Relaxed structures: HfGeSiN4

In HfGeSiN4, a fraction x of the Ge atoms was replaced by Zr. Every composition used one cell of 14 atoms with 2 of these sites, and the atoms and the lattice relaxed.

HfGeSiN4 (I212121), unstable to distortion according to a learned potential, relaxed in PBEsol (GPAW):
{"group": "I2_12_12_1", "cell": {"a": 6.002, "b": 7.003, "c": 7.377}, "sites": [["Ge", "4c", 0, 0.25, 0.6648], ["Hf", "4a", 0.0968, 0.5, 0.25], ["N", "8d", 0.0015, 0.0332, 0.5218], ["N", "8d", 0.2296, 0.2231, 0.204], ["Si", "4b", 0.25, 0.0965, 0]]}
